BaRuN3 (Cmcm)

This crystal was built from CaFeN3 (Cmcm) by replacing Fe by Ru, then replacing Ca by Ba.

How was it computed?
VASP relaxed the cell in r2SCAN, with PBE PAW potentials (N, Ru_pv, Ba_sv_GW), a 520 eV cutoff, Gaussian smearing of 0.1 eV. A copy was also relaxed with PBEsol (Quantum ESPRESSO) and the machine-learned potential MACE-MPA-0.

Computing times, on virtual CPUs of a shared Intel Xeon server
Method | k-points | One run
r2SCAN (VASP) | 9×9×6 | not given
r2SCAN (GPAW) | 9×9×6 | 17 min on 8 CPUs
PBEsol (Quantum ESPRESSO) | 9×9×6 | not given
TM (VASP) | 9×9×6 | not given
HSE06 (VASP) | 8×8×6 | not given
MACE-MPA-0 | n/a | under 1 s on 1 CPU
One run is the wall time to compute the 10-atom cell from scratch, at fixed geometry with those k-points, plus any analysis of its bands, orbitals and charges, which differs between methods. HSE06 (VASP) takes its exact exchange from every second k-point along each axis.

The density of states is a broadened average over interpolated bands, and can be 20% or more from the value at the Fermi level itself.

Where are the atoms?
The crystal is orthorhombic (Cmcm). Its primitive cell in POSCAR format:
BaRuN3
1.0
2.0787 -6.6141 0
2.0787 6.6141 0
0 0 5.8215
N Ba Ru
6 2 2
Direct
0 0 0.5
0 0 0
0.4616 0.8385 0.75
0.5384 0.1615 0.25
0.8385 0.4616 0.25
0.1615 0.5384 0.75
0.6303 0.3697 0.75
0.3697 0.6303 0.25
0.9131 0.0869 0.75
0.0869 0.9131 0.25

What does the calculation predict?
Property | Method and value
Formation energy (eV/atom) | r2SCAN gives −0.400, PBEsol gives −0.385, MACE-MPA-0 gives −0.274
Volume per atom (Å³) | r2SCAN gives 16.01, PBEsol gives 15.65, MACE-MPA-0 gives 16.74
Bulk modulus (GPa) | MACE-MPA-0 gives 76
Density of states at E_F (states/eV per atom) | r2SCAN gives 0.32, PBEsol gives 0.33

It has no band gap in r2SCAN, and the states at the Fermi level are mainly Ru d and N p. It has none in HSE06 either. In GPAW, r2SCAN gives a formation energy of −0.341 eV/atom.

What is known of its stability?
At 0 K, MACE-MPA-0 finds no imaginary vibration in a supercell of 80 atoms.